Relaxed structures from a DFT study of interstitial Mo in CaF2 (Fm-3m)

They can include metastable forms and reference structures, such as a clean host or a free molecule. Learned potentials proposed many of the starting structures, and made any amorphous part.

A periodic cell (Ca20F40Mo, charge +4, atomic moments summing to 1.9 μB), relaxed in r2SCAN:
61
Lattice="-2.7192 5.4383 8.1575 8.1575 5.4383 2.7192 -8.1575 5.4383 -2.7192" pbc="T T T"
F -6.754 6.771 -1.345
Ca -5.386 5.41 -0.066
Ca -2.723 2.718 -0.02
Ca -0.058 5.409 0.027
Ca -2.722 8.157 -0.02
F -4.076 4.082 1.297
F -4.133 6.782 1.314
F -1.405 6.792 1.334
F 1.309 6.769 1.307
F -4.133 9.532 1.313
F -1.405 9.521 1.335
F 1.309 9.544 1.307
F -1.389 4.093 1.392
F 1.404 4.104 1.373
F -6.967 6.962 1.512
Ca 0.018 2.719 2.379
Ca -2.769 5.467 2.645
Ca -0.072 8.157 2.647
Ca -2.769 10.847 2.645
Ca 2.771 5.465 2.654
Ca 8.099 5.466 2.746
Mo -8.16 8.157 2.699
Ca -5.119 8.157 2.721
F -9.354 9.351 3.888
F -6.974 9.352 3.894
F -1.43 6.795 4.048
F 1.368 6.795 3.991
F 4.082 6.793 4.017
F -1.43 9.518 4.047
F 1.368 9.518 3.992
F -4.049 12.209 4.012
F -4.117 6.769 4.107
F 6.769 6.781 4.111
F -4.115 9.544 4.108
F -1.191 3.912 4.225
F 1.191 3.914 4.231
F -1.191 12.4 4.226
Ca 2.768 8.157 5.349
Ca -0.003 5.802 5.419
Ca -0.004 10.511 5.419
Ca -3.047 13.594 5.399
Ca -2.774 8.156 5.487
Ca -5.395 10.905 5.473
F -1.197 12.4 6.607
F 1.183 12.4 6.614
F -6.774 9.533 6.728
F 4.109 9.543 6.731
F -4.087 6.793 6.821
F -1.375 6.795 6.846
F 1.424 6.796 6.79
F -4.087 9.52 6.821
F -1.374 9.518 6.847
F 1.424 9.518 6.789
F -6.758 12.23 6.783
F -4.031 12.218 6.805
Ca 0.067 8.157 8.19
Ca 2.762 10.846 8.192
Ca -0.024 13.595 8.464
F 1.383 12.219 9.447
F 1.4 9.521 9.503
F 4.127 9.533 9.524

A periodic cell (Ca20F40Mo, charge +2), relaxed in r2SCAN:
61
Lattice="-2.7192 5.4383 8.1575 8.1575 5.4383 2.7192 -8.1575 5.4383 -2.7192" pbc="T T T"
F -6.771 6.779 -1.355
Ca -2.719 2.719 -0.004
Ca -5.417 5.434 -0.01
Ca -0.021 5.433 0.004
Ca -2.72 8.156 -0.003
F -4.073 4.081 1.342
F -4.085 6.783 1.348
F -4.086 9.531 1.348
F 1.332 9.536 1.349
F -1.368 4.092 1.364
F 1.387 4.097 1.364
F -1.374 6.794 1.35
F 1.333 6.778 1.35
F -6.877 6.876 1.442
F -1.374 9.52 1.351
Ca 0.011 2.719 2.507
Ca -2.725 5.441 2.696
Ca 2.74 5.442 2.709
Ca 8.136 5.442 2.724
Mo -8.157 8.157 2.716
Ca -5.228 8.156 2.726
Ca -0.034 8.157 2.692
Ca -2.726 10.872 2.696
F 1.371 6.802 4.041
F -9.439 9.436 3.991
F -6.884 9.436 3.996
F 1.372 9.512 4.041
F -4.072 12.216 4.049
F -4.086 6.778 4.103
F -1.394 6.801 4.066
F 4.085 6.795 4.062
F 6.789 6.783 4.083
F -4.086 9.535 4.103
F -1.395 9.512 4.065
F -1.274 3.997 4.154
F 1.281 3.999 4.162
F -1.274 12.315 4.155
Ca -0.001 5.662 5.436
Ca 2.745 8.157 5.402
Ca 0 10.649 5.435
Ca -2.929 13.595 5.425
Ca -2.744 8.156 5.47
Ca -5.432 10.879 5.455
F -1.281 12.315 6.708
F 1.273 12.316 6.716
F -4.084 6.794 6.809
F -1.37 6.801 6.83
F 1.394 6.802 6.805
F -6.789 9.532 6.788
F -4.084 9.519 6.809
F -1.37 9.511 6.83
F 1.395 9.511 6.806
F 4.086 9.535 6.769
F -6.783 12.232 6.8
F -4.071 12.221 6.804
Ca 0.034 8.157 8.18
Ca 2.726 10.871 8.175
Ca -0.011 13.595 8.365
F 1.374 9.52 9.52
F 4.086 9.531 9.523
F 1.369 12.22 9.507

A periodic cell (Ca20F40Mo, atomic moments summing to 1.9 μB), relaxed in r2SCAN:
61
Lattice="-2.7192 5.4383 8.1575 8.1575 5.4383 2.7192 -8.1575 5.4383 -2.7192" pbc="T T T"
F -6.783 6.794 -1.406
Ca -2.72 2.719 -0.003
Ca -5.403 5.402 -0.046
Ca -2.718 8.157 -0.005
F -6.695 6.67 1.244
F -4.073 4.062 1.342
F -1.359 4.101 1.28
F 1.375 4.097 1.338
F -4.042 6.786 1.311
F -1.348 6.81 1.336
F 4.065 4.065 1.378
F 1.342 6.776 1.375
F 4.08 6.773 1.434
F -4.079 9.513 1.364
F -1.376 9.521 1.376
F 1.343 9.52 1.4
Ca 0 2.729 2.585
Ca 2.713 5.419 2.74
Ca -2.74 5.465 2.667
Ca -5.34 8.08 2.721
Mo -8.151 8.151 2.714
Ca -0.008 8.158 2.716
Ca -2.723 10.879 2.729
Ca 8.123 5.47 2.757
F -1.45 4.188 3.944
F -1.384 6.87 4.05
F 1.32 4.018 4.088
F -4.032 6.78 4.099
F 1.355 6.763 4.068
F 4.076 6.783 4.096
F 6.76 6.799 4.087
F 1.391 9.438 4.07
F -6.843 9.462 4.064
F -4.088 9.522 4.075
F -1.362 9.55 4.075
F -4.071 12.228 4.075
F -1.316 12.29 4.089
F -9.618 9.64 4.186
Ca -0.086 5.555 5.437
Ca 2.726 8.13 5.431
Ca -2.724 8.184 5.441
Ca 0.087 10.765 5.434
Ca -5.435 10.874 5.422
Ca -2.825 13.672 5.428
F -4.084 6.814 6.81
F 1.363 6.766 6.796
F -1.392 6.876 6.802
F 1.382 9.445 6.82
F -6.758 9.514 6.784
F -4.074 9.529 6.775
F 4.031 9.537 6.77
F -1.353 9.552 6.803
F -6.782 12.229 6.776
F -4.078 12.236 6.788
F -1.32 12.298 6.783
F 1.452 12.124 6.929
Ca -2.713 10.896 8.131
Ca 0.009 8.155 8.154
Ca 2.742 10.848 8.205
Ca 0 13.583 8.291
F 4.042 9.528 9.559

A periodic cell (Ca20F40Mo, charge -2), relaxed in r2SCAN:
61
Lattice="-2.7192 5.4383 8.1575 8.1575 5.4383 2.7192 -8.1575 5.4383 -2.7192" pbc="T T T"
F -6.757 6.787 -1.45
Ca -5.335 5.323 -0.111
Ca -2.717 2.719 -0.002
Ca -2.72 8.157 -0.004
Ca -0.102 5.323 0.105
F -6.491 6.577 1.111
F -4.063 4.048 1.349
F 1.4 4.089 1.267
F -3.939 6.736 1.309
F -3.931 9.577 1.312
F -1.414 4.037 1.431
F -1.345 6.794 1.393
F 1.32 6.782 1.444
F -1.34 9.519 1.393
F 1.321 9.528 1.447
Ca -5.4 8.155 2.529
Ca 2.822 5.55 2.61
Mo -8.16 8.159 2.72
Ca 0.194 2.717 2.766
Ca -2.717 5.417 2.755
Ca 8.057 5.553 2.824
Ca 0.012 8.155 2.753
Ca -2.715 10.896 2.756
F 1.686 4.277 3.828
F -6.772 9.503 4.026
F -1.392 4.065 4.13
F -4.067 6.789 4.072
F -1.376 6.802 4.059
F 1.387 6.848 4.1
F 4.095 6.827 4.068
F 6.742 6.838 4.149
F -4.068 9.524 4.073
F -1.375 9.513 4.059
F 1.387 9.453 4.101
F -4.089 12.227 4.079
F -1.387 12.252 4.127
F -9.829 9.725 4.327
Ca -0.001 5.451 5.437
Ca -2.72 8.158 5.417
Ca -5.442 10.855 5.395
Ca 0.004 10.868 5.43
Ca 2.721 8.155 5.453
Ca -2.76 13.597 5.623
F -6.74 9.474 6.723
F 1.39 12.252 6.746
F -4.094 6.828 6.803
F 1.376 6.803 6.809
F -1.388 6.856 6.769
F -4.093 9.486 6.803
F -1.385 9.464 6.768
F 1.376 9.514 6.808
F 4.066 9.525 6.798
F -6.817 12.232 6.756
F -4.226 12.175 6.84
F -1.685 12.034 7.041
Ca -0.011 8.158 8.115
Ca 2.717 10.897 8.115
Ca -0.193 13.595 8.109
F 1.415 12.276 9.443
F 1.343 9.52 9.475
F 3.937 9.579 9.561

A periodic cell (Ca20F40Mo, charge +6), relaxed in r2SCAN:
61
Lattice="-2.7192 5.4383 8.1575 8.1575 5.4383 2.7192 -8.1575 5.4383 -2.7192" pbc="T T T"
F -6.724 6.76 -1.262
Ca -5.348 5.365 -0.09
Ca -2.718 2.732 -0.004
Ca -2.719 8.153 0
Ca -0.089 5.366 0.085
F -4.054 4.094 1.277
F -4.186 6.767 1.305
F -1.432 6.785 1.335
F 1.29 6.763 1.253
F -1.438 9.52 1.347
F -4.153 9.554 1.302
F 1.291 9.561 1.276
F 1.431 4.125 1.437
F -1.4 4.096 1.474
F -6.81 8.829 1.511
F -7.351 6.662 1.753
Ca 0.034 2.721 2.287
Ca -2.79 5.504 2.622
Ca 2.827 5.497 2.615
Ca -0.101 8.151 2.584
Ca -2.81 10.834 2.622
Mo -8.164 8.147 2.712
Ca 8.051 5.494 2.819
Ca -4.925 8.164 2.753
F -7.347 9.628 3.68
F 1.412 6.771 3.936
F -6.831 7.453 3.934
F 1.398 9.426 3.944
F 4.104 6.801 3.987
F -1.474 6.888 4.039
F -1.499 9.536 4.031
F -4.045 12.184 3.992
F -4.114 6.747 4.16
F 6.754 6.781 4.183
F -4.161 9.567 4.171
F -1.344 12.912 4.204
F -0.809 4.199 4.471
Ca 2.844 8.16 5.314
Ca 0.005 6.121 5.436
Ca 0.001 10.177 5.436
Ca -3.24 13.598 5.405
Ca -5.364 10.938 5.533
Ca -2.841 8.16 5.553
F -0.833 12.101 6.379
F -1.351 14.272 6.64
F -6.755 9.534 6.679
F 4.163 9.567 6.702
F 1.479 6.893 6.836
F 1.502 9.538 6.843
F -6.723 12.223 6.819
F -4.098 6.801 6.884
F -1.407 6.768 6.935
F -1.393 9.422 6.93
F -4.099 9.531 6.876
F -3.975 12.203 6.852
Ca 0.104 8.153 8.291
Ca 2.814 10.836 8.253
Ca -0.03 13.6 8.578
F 1.406 12.221 9.405
F 1.44 9.521 9.527
F 4.151 9.554 9.573

A periodic cell (Ca20F40Mo, charge -1, atomic moments summing to 1 μB), relaxed in r2SCAN:
61
Lattice="-2.7192 5.4383 8.1575 8.1575 5.4383 2.7192 -8.1575 5.4383 -2.7192" pbc="T T T"
F -6.772 6.809 -1.467
Ca -5.379 5.375 -0.098
Ca -2.718 2.718 -0.003
Ca -2.72 8.156 -0.003
F -6.696 6.607 1.069
F -1.362 4.12 1.195
F -4.077 4.053 1.327
F 1.385 4.107 1.333
F -4.062 6.784 1.27
F -1.347 6.828 1.326
F 4.067 4.048 1.386
F 1.335 6.77 1.38
F -4.075 9.508 1.364
F -1.385 9.526 1.401
F 4.077 6.757 1.516
F 1.335 9.504 1.461
Ca 0 2.743 2.595
Ca -2.772 5.499 2.619
Ca -5.401 8.027 2.719
Mo -8.166 8.166 2.726
Ca -0.004 8.152 2.744
Ca 2.699 5.405 2.764
Ca 8.096 5.504 2.814
Ca -2.728 10.877 2.759
F -1.471 4.231 3.75
F -1.408 6.878 4.036
F -6.828 9.469 4.049
F 1.331 4.015 4.099
F 1.337 6.743 4.077
F -4.037 6.768 4.102
F 4.066 6.777 4.13
F 6.729 6.814 4.115
F 1.412 9.41 4.097
F -4.091 9.515 4.061
F -1.346 9.559 4.084
F -4.064 12.24 4.091
F -1.32 12.284 4.104
F -9.623 9.709 4.366
Ca -0.151 5.483 5.433
Ca 2.721 8.115 5.449
Ca -2.721 8.198 5.423
Ca 0.151 10.821 5.441
Ca -5.426 10.875 5.392
Ca -2.746 13.726 5.433
F -4.068 9.535 6.739
F -6.771 12.224 6.75
F -4.081 6.821 6.823
F 1.346 6.753 6.786
F -1.41 6.9 6.773
F 1.41 9.434 6.836
F -6.731 9.497 6.756
F 4.04 9.545 6.77
F -1.338 9.566 6.796
F -4.079 12.245 6.787
F -1.333 12.291 6.773
F 1.469 12.085 7.119
Ca 0.003 8.162 8.128
Ca -2.701 10.904 8.109
Ca 2.77 10.817 8.248
Ca -0.003 13.572 8.265
F 4.063 9.529 9.599

A periodic cell (Ca20F40Mo, charge +1, atomic moments summing to 1 μB), relaxed in r2SCAN:
61
Lattice="-2.7192 5.4383 8.1575 8.1575 5.4383 2.7192 -8.1575 5.4383 -2.7192" pbc="T T T"
F -6.763 6.778 -1.414
Ca -2.718 2.718 -0.004
Ca -5.392 5.406 -0.029
Ca -0.005 5.441 -0.002
Ca -2.719 8.157 -0.003
F 1.379 4.095 1.347
F -6.703 6.69 1.275
F -4.013 6.764 1.342
F -4.074 9.525 1.346
F -4.059 4.064 1.351
F -1.349 4.079 1.366
F 4.069 4.088 1.361
F -1.35 6.788 1.353
F 1.341 6.781 1.366
F -1.375 9.514 1.362
F 1.325 9.534 1.408
Ca 0.047 2.683 2.547
Ca -2.703 5.423 2.712
Ca 2.724 5.434 2.715
Ca 8.111 5.469 2.743
Ca -5.268 8.112 2.683
Ca -0.023 8.139 2.71
Mo -8.158 8.157 2.717
Ca -2.724 10.873 2.712
F -6.894 9.482 4.035
F 1.33 3.97 4.111
F -4.076 6.778 4.095
F -1.394 6.806 4.071
F 1.358 6.75 4.072
F 4.079 6.786 4.066
F 6.768 6.794 4.091
F 1.385 9.426 4.06
F -4.104 9.526 4.079
F -1.389 9.507 4.06
F -4.052 12.227 4.073
F -1.262 12.27 4.115
F -1.313 4.039 4.162
F -9.613 9.623 4.157
Ca 2.746 8.138 5.419
Ca 0.045 10.697 5.39
Ca -5.433 10.879 5.44
Ca -0.043 5.616 5.483
Ca -2.746 8.176 5.453
Ca -2.889 13.64 5.47
F 1.314 12.273 6.707
F -4.099 6.811 6.8
F 1.389 6.808 6.812
F -1.385 6.886 6.811
F -6.768 9.519 6.778
F -4.078 9.528 6.805
F 1.394 9.505 6.801
F 4.075 9.535 6.776
F -1.357 9.563 6.801
F -6.782 12.237 6.789
F -4.083 12.226 6.807
F -1.33 12.342 6.759
Ca 0.022 8.174 8.163
Ca 2.703 10.89 8.159
Ca -0.047 13.631 8.319
F 4.013 9.548 9.528
F 1.348 12.236 9.503

A periodic cell (Ca20F40Mo, charge +3, atomic moments summing to 0.9 μB), relaxed in r2SCAN:
61
Lattice="-2.7192 5.4383 8.1575 8.1575 5.4383 2.7192 -8.1575 5.4383 -2.7192" pbc="T T T"
F -6.767 6.776 -1.352
Ca -2.722 2.718 -0.02
Ca -5.404 5.42 -0.046
Ca -0.041 5.42 0.008
Ca -2.722 8.157 -0.019
F -4.075 4.083 1.311
F -4.114 6.784 1.323
F -1.391 6.792 1.333
F 1.322 6.776 1.315
F -4.114 9.53 1.323
F -1.391 9.521 1.334
F 1.322 9.538 1.314
F -1.379 4.092 1.372
F 1.391 4.099 1.367
F -6.932 6.906 1.479
Ca 0.008 2.719 2.45
Ca -0.052 8.157 2.65
Ca -2.75 5.456 2.661
Ca 2.754 5.455 2.673
Ca 8.117 5.455 2.727
Mo -8.161 8.157 2.7
Ca -5.192 8.157 2.712
Ca -2.75 10.857 2.661
F -9.389 9.408 3.922
F -6.939 9.408 3.928
F -1.417 6.806 4.045
F 1.37 6.806 4.006
F 4.083 6.792 4.03
F -1.417 9.507 4.045
F 1.37 9.508 4.007
F -4.055 12.214 4.025
F -4.11 6.775 4.093
F 6.778 6.783 4.09
F -4.108 9.538 4.094
F -1.225 3.969 4.191
F 1.226 3.969 4.197
F -1.225 12.344 4.191
Ca -0.004 5.762 5.419
Ca 2.767 8.157 5.37
Ca -0.004 10.552 5.419
Ca -2.973 13.595 5.408
Ca -2.773 8.156 5.468
Ca -5.414 10.894 5.457
F -1.232 12.344 6.641
F 1.218 12.345 6.648
F -6.784 9.531 6.747
F 4.103 9.538 6.744
F -4.087 6.792 6.807
F -1.376 6.806 6.832
F 1.41 6.807 6.792
F -4.087 9.521 6.807
F -1.376 9.507 6.832
F 1.41 9.507 6.791
F -6.773 12.23 6.785
F -4.05 12.221 6.797
Ca 0.046 8.157 8.188
Ca 2.744 10.857 8.176
Ca -0.015 13.595 8.39
F 1.385 9.522 9.504
F 4.107 9.53 9.515
F 1.374 12.22 9.466

A periodic cell (Ca20F40Mo, charge +5, atomic moments summing to 0.9 μB), relaxed in r2SCAN:
61
Lattice="-2.7192 5.4383 8.1575 8.1575 5.4383 2.7192 -8.1575 5.4383 -2.7192" pbc="T T T"
F -6.738 6.764 -1.266
F -4.019 6.784 -1.337
Ca -5.362 5.365 -0.078
Ca -2.72 2.72 -0.004
Ca -2.721 8.161 0.001
Ca -0.077 5.365 0.075
F -4.053 4.092 1.288
F -4.167 6.766 1.313
F -1.419 6.785 1.336
F 1.301 6.766 1.258
F -4.101 9.558 1.32
F 1.314 9.552 1.287
F 1.407 4.115 1.426
F -1.411 9.519 1.351
F -1.392 4.088 1.46
F -6.771 8.912 1.488
F -7.313 6.672 1.713
Ca 0.023 2.714 2.367
Ca -2.771 5.496 2.637
Ca 2.813 5.477 2.64
Ca -0.077 8.152 2.594
Ca -2.781 10.862 2.641
Mo -8.16 8.152 2.707
Ca -4.976 8.167 2.744
Ca 8.065 5.476 2.794
F -7.299 9.62 3.711
F -6.79 7.372 3.944
F 1.409 6.769 3.954
F 4.101 6.802 4.011
F -1.449 6.897 4.04
F 1.395 9.422 3.966
F -1.48 9.54 4.035
F -4.073 12.189 4.012
F -4.086 6.752 4.143
F 6.773 6.78 4.145
F -4.148 9.565 4.163
F -1.383 12.831 4.19
F -0.846 4.194 4.429
Ca 2.831 8.159 5.336
Ca 0.002 6.051 5.439
Ca 0.003 10.251 5.439
Ca -3.185 13.601 5.415
Ca -2.827 8.159 5.538
Ca -5.386 10.934 5.519
F -0.87 12.117 6.417
F -6.766 9.526 6.69
F 4.154 9.564 6.713
F -1.382 14.363 6.653
F 1.451 6.896 6.836
F 1.485 9.537 6.84
F -3.995 12.202 6.846
F -4.099 6.802 6.86
F -1.407 6.77 6.92
F -1.392 9.423 6.91
F -4.102 9.53 6.865
Ca 2.784 10.86 8.233
Ca 0.08 8.153 8.282
Ca -0.023 13.591 8.497
F 1.384 12.22 9.439
F 1.413 9.519 9.525
F 4.102 9.556 9.557

A periodic cell (Ca20F40Mo, charge +5, net moment 1 μB), relaxed in HSE06:
61
Lattice="-2.7192 5.4383 8.1575 8.1575 5.4383 2.7192 -8.1575 5.4383 -2.7192" pbc="T T T"
F -6.735 6.766 -1.255
Ca -5.364 5.364 -0.082
Ca -2.72 2.721 -0.003
Ca -2.72 8.16 0.001
Ca -0.075 5.365 0.079
F 1.299 6.769 1.247
F -4.055 4.091 1.28
F -4.175 6.762 1.316
F -1.427 6.785 1.339
F 1.313 9.549 1.28
F -4.103 9.56 1.322
F 1.408 4.113 1.433
F -1.415 9.518 1.352
F -1.39 4.09 1.469
F -6.772 8.885 1.5
F -7.337 6.674 1.724
Ca 0.027 2.714 2.359
Ca -2.775 5.494 2.641
Ca 2.81 5.475 2.636
Ca -0.079 8.152 2.591
Ca -2.786 10.862 2.644
Mo -8.159 8.154 2.706
Ca -4.967 8.166 2.746
Ca 8.068 5.473 2.798
F -7.319 9.619 3.698
F -6.794 7.396 3.93
F 1.408 6.757 3.952
F 4.1 6.803 4.005
F -1.448 6.902 4.044
F 1.392 9.418 3.967
F -1.484 9.554 4.039
F -4.068 12.192 4.011
F -4.091 6.755 4.145
F 6.775 6.778 4.152
F -4.162 9.562 4.165
F -1.379 12.858 4.202
F -0.82 4.193 4.438
Ca 2.834 8.16 5.334
Ca 0.001 6.06 5.439
Ca 0.002 10.243 5.439
Ca -3.193 13.601 5.414
Ca -2.831 8.16 5.54
Ca -5.381 10.933 5.516
F -0.848 12.121 6.404
F -1.377 14.341 6.637
F -6.769 9.528 6.681
F 4.166 9.561 6.711
F 1.45 6.899 6.833
F 1.488 9.55 6.838
F -6.73 12.222 6.819
F -3.986 12.199 6.844
F -4.099 6.802 6.867
F -1.406 6.758 6.923
F -1.39 9.42 6.91
F -4.101 9.529 6.873
Ca 2.789 10.86 8.231
Ca 0.082 8.152 8.285
Ca -0.026 13.591 8.503
F 1.381 12.217 9.434
F 1.417 9.518 9.524
F 4.104 9.557 9.556

A periodic cell (Ca20F40Mo, charge +4, net moment 2 μB), relaxed in HSE06:
61
Lattice="-2.7192 5.4383 8.1575 8.1575 5.4383 2.7192 -8.1575 5.4383 -2.7192" pbc="T T T"
F -6.756 6.776 -1.338
Ca -5.386 5.411 -0.069
Ca -2.724 2.718 -0.019
Ca -0.059 5.412 0.03
Ca -2.722 8.157 -0.019
F -4.077 4.083 1.291
F -4.135 6.781 1.322
F -1.412 6.792 1.335
F 1.312 6.776 1.299
F -4.135 9.533 1.322
F -1.412 9.522 1.335
F 1.312 9.537 1.299
F -1.381 4.094 1.393
F 1.401 4.099 1.381
F -6.977 6.972 1.523
Ca 0.02 2.718 2.38
Ca -2.772 5.464 2.645
Ca -0.079 8.157 2.641
Ca -2.772 10.849 2.645
Ca 2.771 5.464 2.65
Ca 8.099 5.463 2.75
Mo -8.159 8.157 2.698
Ca -5.121 8.157 2.722
F -9.343 9.34 3.876
F -6.984 9.341 3.884
F 1.363 6.793 3.994
F 4.081 6.792 4.011
F 1.363 9.52 3.994
F -4.04 12.214 4.015
F -4.124 6.776 4.104
F -1.428 6.792 4.053
F 6.776 6.781 4.112
F -4.124 9.537 4.104
F -1.428 9.521 4.053
F -1.18 3.903 4.236
F 1.18 3.903 4.242
F -1.18 12.41 4.236
Ca 2.775 8.157 5.343
Ca -0.003 5.808 5.418
Ca -0.003 10.506 5.418
Ca -3.044 13.595 5.396
Ca -2.782 8.157 5.494
Ca -5.392 10.903 5.474
F -1.186 12.411 6.596
F 1.173 12.411 6.603
F -6.782 9.533 6.726
F 4.117 9.538 6.734
F -4.087 6.792 6.828
F -1.37 6.793 6.844
F 1.421 6.793 6.785
F -4.087 9.521 6.828
F -1.37 9.521 6.844
F 1.421 9.521 6.785
F -6.752 12.23 6.784
F -4.029 12.219 6.797
Ca 0.074 8.157 8.197
Ca 2.765 10.849 8.194
Ca -0.025 13.595 8.46
F 1.375 12.219 9.445
F 1.405 9.521 9.503
F 4.128 9.532 9.516

A periodic cell (Ca20F40Mo, charge +3, net moment 1 μB), relaxed in HSE06:
61
Lattice="-2.7192 5.4383 8.1575 8.1575 5.4383 2.7192 -8.1575 5.4383 -2.7192" pbc="T T T"
F -6.769 6.781 -1.344
Ca -2.723 2.718 -0.019
Ca -5.404 5.42 -0.047
Ca -0.04 5.421 0.009
Ca -2.722 8.157 -0.019
F -4.075 4.083 1.308
F -4.117 6.785 1.33
F -1.395 6.792 1.333
F 1.324 6.781 1.305
F -4.117 9.528 1.331
F -1.395 9.522 1.333
F 1.324 9.532 1.305
F -1.372 4.09 1.376
F 1.388 4.094 1.375
F -6.942 6.916 1.49
Ca 0.011 2.718 2.462
Ca -0.057 8.157 2.644
Ca -2.751 5.455 2.663
Ca 2.753 5.455 2.672
Ca 8.117 5.454 2.728
Mo -8.161 8.157 2.699
Ca -5.203 8.157 2.714
Ca -2.751 10.859 2.663
F -9.379 9.397 3.91
F -6.95 9.397 3.919
F 1.365 6.803 4.009
F 4.083 6.792 4.027
F 1.365 9.51 4.009
F -4.047 12.22 4.028
F -4.117 6.781 4.091
F -1.413 6.803 4.051
F 6.785 6.785 4.095
F -4.117 9.532 4.091
F -1.413 9.511 4.051
F -1.214 3.959 4.2
F 1.216 3.958 4.209
F -1.214 12.355 4.2
Ca -0.003 5.761 5.419
Ca 2.771 8.157 5.365
Ca -0.003 10.552 5.419
Ca -2.961 13.595 5.405
Ca -2.778 8.157 5.473
Ca -5.413 10.893 5.456
F -1.222 12.355 6.63
F 1.207 12.355 6.638
F -6.791 9.528 6.743
F 4.11 9.532 6.747
F -4.089 6.792 6.811
F -1.371 6.803 6.829
F 1.407 6.803 6.787
F -4.089 9.522 6.811
F -1.371 9.511 6.829
F 1.407 9.511 6.787
F -6.769 12.23 6.786
F -4.046 12.223 6.788
Ca 0.051 8.157 8.193
Ca 2.744 10.859 8.175
Ca -0.017 13.595 8.377
F 1.388 9.521 9.505
F 4.111 9.528 9.507
F 1.366 12.224 9.462

A periodic cell (Ca20F40Mo, charge +2), relaxed in HSE06:
61
Lattice="-2.7192 5.4383 8.1575 8.1575 5.4383 2.7192 -8.1575 5.4383 -2.7192" pbc="T T T"
F -6.773 6.783 -1.348
Ca -2.719 2.718 -0.003
Ca -5.418 5.434 -0.01
Ca -0.02 5.434 0.004
Ca -2.719 8.156 -0.003
F -4.072 4.081 1.341
F 1.335 6.783 1.342
F 1.335 9.53 1.343
F -1.364 4.09 1.369
F 1.384 4.092 1.371
F -4.091 6.786 1.353
F -1.375 6.794 1.35
F -4.09 9.528 1.353
F -1.375 9.519 1.35
F -6.886 6.886 1.454
Ca 0.012 2.719 2.517
Ca -2.726 5.442 2.696
Ca 2.739 5.441 2.709
Ca 8.138 5.441 2.723
Mo -8.157 8.158 2.715
Ca -5.239 8.157 2.728
Ca -0.038 8.156 2.689
Ca -2.726 10.872 2.696
F 1.367 6.798 4.044
F -9.429 9.427 3.979
F -6.894 9.427 3.988
F 1.367 9.515 4.043
F -4.093 6.783 4.101
F -1.392 6.798 4.068
F 4.085 6.794 4.06
F 6.794 6.785 4.088
F -4.093 9.53 4.101
F -1.391 9.515 4.069
F -4.065 12.221 4.051
F -1.263 3.989 4.163
F 1.272 3.989 4.172
F -1.263 12.324 4.164
Ca 0 5.657 5.435
Ca 2.747 8.157 5.397
Ca 0 10.655 5.435
Ca -2.919 13.595 5.423
Ca -2.747 8.156 5.473
Ca -5.431 10.88 5.456
F -1.271 12.324 6.698
F 1.262 12.324 6.707
F -4.085 6.794 6.811
F -1.366 6.798 6.827
F 1.392 6.798 6.802
F -6.794 9.528 6.783
F -4.085 9.519 6.811
F -1.367 9.515 6.827
F 1.392 9.515 6.802
F 4.093 9.53 6.77
F -6.782 12.232 6.801
F -4.066 12.224 6.799
Ca 0.038 8.157 8.183
Ca 2.726 10.872 8.175
Ca -0.011 13.595 8.354
F 1.376 9.519 9.521
F 4.091 9.528 9.518
F 1.364 12.224 9.502

A periodic cell (Ca20F40Mo, charge +1, net moment 1 μB), relaxed in HSE06:
61
Lattice="-2.7192 5.4383 8.1575 8.1575 5.4383 2.7192 -8.1575 5.4383 -2.7192" pbc="T T T"
F -6.769 6.786 -1.421
Ca -2.719 2.718 -0.003
Ca -5.391 5.407 -0.028
Ca -2.719 8.157 -0.003
F -6.681 6.669 1.259
F -4.004 6.769 1.349
F -4.079 9.519 1.349
F -4.055 4.06 1.351
F -1.342 4.074 1.374
F 1.376 4.091 1.351
F 4.063 4.087 1.361
F -1.343 6.788 1.352
F 1.343 6.784 1.362
F -1.376 9.513 1.363
F 1.332 9.527 1.415
Ca 0.055 2.675 2.553
Ca -2.7 5.423 2.71
Ca 2.722 5.429 2.717
Ca 8.11 5.47 2.742
Ca -5.274 8.104 2.678
Ca -0.024 8.137 2.709
Mo -8.159 8.158 2.719
Ca -2.723 10.871 2.712
F -6.917 9.475 4.028
F 1.322 3.944 4.119
F 1.353 6.735 4.075
F -4.081 6.781 4.093
F -1.393 6.803 4.07
F 4.078 6.782 4.065
F 6.772 6.795 4.095
F 1.382 9.414 4.07
F -4.114 9.521 4.077
F -1.386 9.511 4.062
F -4.043 12.231 4.074
F -1.239 12.277 4.124
F -1.306 4.032 4.181
F -9.635 9.645 4.175
Ca 2.747 8.135 5.417
Ca 0.053 10.7 5.384
Ca -5.434 10.88 5.44
Ca -0.053 5.612 5.487
Ca -2.747 8.179 5.454
Ca -2.882 13.648 5.474
F 1.306 12.28 6.689
F -4.103 6.815 6.8
F 1.386 6.801 6.809
F -1.381 6.899 6.8
F -6.773 9.518 6.775
F -4.078 9.532 6.805
F 1.393 9.51 6.801
F 4.082 9.532 6.778
F -1.353 9.578 6.795
F -6.781 12.239 6.789
F -4.078 12.233 6.803
F -1.322 12.367 6.753
Ca 0.024 8.176 8.162
Ca -2.722 10.882 8.154
Ca 2.7 10.891 8.161
Ca -0.055 13.638 8.315
F 4.004 9.545 9.523
F 1.342 12.24 9.497
